Computed properties of Ti2Co3Al3 (P4mm)

The starting structure is that of TiAl3 (Pm-3m), with half of the Al replaced by Co in one ordered arrangement.

Method
Structure relaxed by r2SCAN in the program VASP. Also run on that structure: the hybrid HSE06 (VASP). Relaxed separately: PBEsol (VASP) and the machine-learned potential MACE-MPA-0.

Computing times, on virtual CPUs of a shared AMD EPYC server
Method | k-points | One run
r2SCAN (VASP) | 9×9×5 | not given
r2SCAN (GPAW) | 9×9×5 | 2.3 min on 8 CPUs
PBEsol (VASP) | 9×9×5 | not given
revTPSS (VASP) | 9×9×5 | not given
HSE06 (VASP) | 8×8×4 | not given
MACE-MPA-0 | n/a | under 1 s on 1 CPU
PBEsol+DMFT (w2dynamics) | 12×12×6 | not given
One run is the wall time to compute the 8-atom cell from scratch, at fixed geometry with those k-points, plus any analysis of its bands, orbitals and charges, which differs between methods. HSE06 (VASP) takes its exact exchange from every second k-point along each axis. DMFT's k-points and times are for primitive cells, which can have fewer atoms, and one run covers its bands and all the iterations of its loop.

The properties listed below are for a state with no moment on Co. HSE06 tends to make a metal's bands too wide and its moments too large, so a GGA is often nearer to measurement. The density of states is a broadened average over interpolated bands, and can be 20% or more from the value at the Fermi level itself.

Structure
Tetragonal, P4mm (No. 99), with a = 3.769 Å, c = 7.396 Å
Al 2c (0, 1/2, 0.267), 1b (1/2, 1/2, 0.957)
Ti 1a (0, 0, 0.981), 1a (0, 0, 0.535)
Co 2c (0, 1/2, 0.742), 1b (1/2, 1/2, 0.510)

Properties
Property | r2SCAN | HSE06 | PBEsol | MACE-MPA-0
Formation energy (eV/atom) | −0.333 | n/a | −0.416 | −0.391
Volume per atom (Å³) | 13.13 | n/a | 12.99 | 13.46
Bulk modulus (GPa) | n/a | n/a | n/a | 139
Density of states at E_F (states/eV per atom) | 0.56 | 0.34 | 0.60 | n/a

It has no band gap in r2SCAN, and the states at the Fermi level are mainly Co d and Ti d. It has none in HSE06 either. The force field EAM disagrees on the volume per atom, giving 14.72 Å³. Dynamical mean-field theory (PBEsol+DMFT in w2dynamics; U = 7.3 eV and J = 0.88 eV on Co d; U = 3.7 eV and J = 0.57 eV on Ti d) describes the paramagnet at 600 K. Such results depend on U and J. The paramagnet is a Fermi liquid. It has a mass enhancement of 1.3 and no large unscreened d moment.

Stability
At 0 K, MACE-MPA-0 finds no imaginary vibration in a supercell of 32 atoms.